Relaxed structures: HfSSe

The amount of Bi in a sheet of HfSSe was varied, by putting it in place of one Hf atom in cells of 36, 21 and 12 atoms. In each cell the atoms and the in-plane lattice relaxed.

A sheet of HfSSe, relaxed in PBE (VASP):
3
Lattice="3.7048 0 0 -1.8524 3.2084 0 0 0 16.0341" pbc="T T F"
S 0 2.139 6.511
Hf 1.852 1.069 7.899
Se 0 0 9.525

Bi substituting for Hf in a sheet of HfSSe, 8.33% Bi, relaxed in PBE (VASP):
36
Lattice="-11.1829 6.4565 0 0 -12.913 0 0 0 16.0341" pbc="T T F"
S -0.203 -10.644 6.443
S -7.253 -4.187 6.443
S -9.319 5.146 6.443
S -5.586 -7.536 6.511
S -1.9 -7.505 6.521
S -3.686 -4.286 6.521
S -0.005 -4.35 6.521
S -9.319 -1.069 6.511
S -1.87 -1.08 6.511
S -5.555 -1.049 6.521
S -7.45 2.107 6.521
S -3.77 2.17 6.521
Hf -1.883 -11.817 7.865
Hf -3.737 -8.603 7.899
Hf -0.027 -8.602 7.865
Hf -5.572 -5.361 7.865
Hf -1.864 -5.38 7.916
Hf -7.429 -2.145 7.865
Hf -3.718 -2.146 7.899
Hf -9.319 1.065 7.899
Hf -5.591 1.076 7.916
Hf -11.176 4.278 7.865
Hf -7.463 4.278 7.865
Bi -9.319 -5.38 8.012
Se -1.866 -9.683 9.532
Se -3.704 -6.466 9.534
Se -0.003 -6.431 9.534
Se -5.589 -3.227 9.532
Se -1.884 -3.244 9.534
Se -7.452 0.025 9.534
Se -3.751 -0.01 9.534
Se -9.319 3.225 9.532
Se -5.571 3.213 9.534
Se -7.271 -6.563 9.572
Se -9.319 -3.015 9.572
Se -0.184 -0.106 9.572

Bi substituting for Hf in a sheet of HfSSe, 14.3% Bi, spin-polarized, relaxed in PBE (VASP):
21
Lattice="-9.3662 3.2445 0 1.8732 -9.7336 0 0 0 16.0341" pbc="T T F"
S -1.907 -7.564 6.511
S 0 -4.326 6.517
S -7.673 -4.215 6.458
S -3.561 -4.226 6.458
S -5.609 -1.114 6.511
S -1.851 -1.056 6.511
S -7.499 1.952 6.458
Hf -0.014 -8.643 7.857
Hf -1.87 -5.38 7.872
Hf -7.519 -2.174 7.872
Hf -3.732 -2.155 7.857
Hf 0.023 -2.18 7.872
Hf -5.62 1.065 7.857
Bi -5.62 -5.408 8.052
Se 0.037 -6.485 9.534
Se -1.888 -3.278 9.534
Se -7.515 0.03 9.534
Se -3.746 0 9.509
Se -3.548 -6.618 9.592
Se -5.607 -3.008 9.592
Se -0.211 -0.108 9.592

Bi substituting for Hf in a sheet of HfSSe, 25% Bi, relaxed in PBE (VASP):
12
Lattice="7.5945 0 0 -3.7973 6.5771 0 0 0 16.0341" pbc="T T F"
S -0.002 2.194 6.523
S 3.8 2.194 6.523
S -1.899 5.478 6.523
S 1.899 5.481 6.459
Hf 5.696 1.131 7.768
Hf -0.03 4.367 7.768
Hf 3.827 4.367 7.768
Bi 1.899 1.096 8.32
Se -1.899 3.289 9.411
Se 1.899 3.563 9.56
Se 0.238 6.44 9.56
Se 3.559 6.44 9.56
